Crystal record: FeTa2S6 (C2/m)

The starting structure is a calculated one from the Alexandria database (agm002182899).

Method
We optimised the atoms and lattice with plane-wave r2SCAN+rVV10 in our DFT code, keeping the symmetry. For comparison we relaxed it with rVV10 (our DFT code).

Computing times, on virtual CPUs of a shared AMD EPYC server
Method | k-points | One run
r2SCAN+rVV10 (our DFT code) | 9×9×9 | 2 min on 4 CPUs
r2SCAN+rVV10 (VASP) | 9×9×9 | not given
rVV10 (our DFT code) | 9×9×9 | 2.1 min on 2 CPUs
SCAN+rVV10 (VASP) | 9×9×9 | not given
r2SCAN (our DFT code) | 9×9×9 | 1.9 min on 2 CPUs
HISS (our DFT code) | 5×5×5 | 1.9 min on 6 CPUs
HSE06 (our DFT code) | 9×9×9 | 2 min on 16 CPUs
PBEsol+DMFT (w2dynamics) | 12×12×12 | not given
One run is the wall time to compute the 9-atom cell from scratch, at fixed geometry with those k-points, plus any analysis of its bands, orbitals and charges, which differs between methods. DMFT's k-points and times are for primitive cells, which can have fewer atoms, and one run covers its bands and all the iterations of its loop.

r2SCAN+rVV10 tends to overstate a metal's moments. The formation energy's elemental references include the S8 molecule. The density of states is a broadened average over interpolated bands, and can be 20% or more from the value at the Fermi level itself. Bulk FeTa2S6 was computed with parallel spins. At its relaxed geometry under rVV10, the lower of two antiparallel starts ends within 15 meV per magnetic atom, so the true order is left open.

Structure
The crystal is monoclinic (C2/m). Its primitive cell in JSON:
{"lattice_angstrom": [[0.0, -3.2879, 0.0], [-6.041, 1.644, -0.1651], [-1.1085, 1.644, -8.744]], "species": ["S", "S", "S", "S", "S", "S", "Fe", "Ta", "Ta"], "fractional": [[0.9945, 0.2198, 0.7691], [0.0055, 0.7802, 0.2309], [0.7893, 0.7007, 0.878], [0.2107, 0.2993, 0.122], [0.6639, 0.7859, 0.542], [0.3361, 0.2141, 0.458], [0.0, 0.0, 0.0], [0.6769, 0.0664, 0.2874], [0.3231, 0.9336, 0.7126]]}

Properties
Formation energy (eV/atom): r2SCAN+rVV10 gives −1.017, rVV10 gives −0.918
Spin moment per atom (μB): r2SCAN+rVV10 gives 0.27, rVV10 gives 0.22
Volume per atom (Å³): r2SCAN+rVV10 gives 19.23, rVV10 gives 19.61
Density of states at E_F (states/eV per atom): r2SCAN+rVV10 gives 0.16, rVV10 gives 0.33

It has no band gap in r2SCAN+rVV10, and the states at the Fermi level are mainly Fe d and Ta d. Dynamical mean-field theory (PBEsol+DMFT in w2dynamics; U = 6.6 eV and J = 0.82 eV on Fe d; a static U of 3 eV on S p) describes the paramagnet at 600 K. Such results depend on U and J, and some true Mott insulators stay metals. The paramagnet is a bad metal, in which d electrons of Fe scatter too strongly to form quasiparticles, so it has no mass enhancement. It has unscreened d moments of up to 2.1 μB.

Stability
At 0 K, rVV10 finds it unstable, with imaginary vibration at the zone centre (down to 48i cm⁻¹).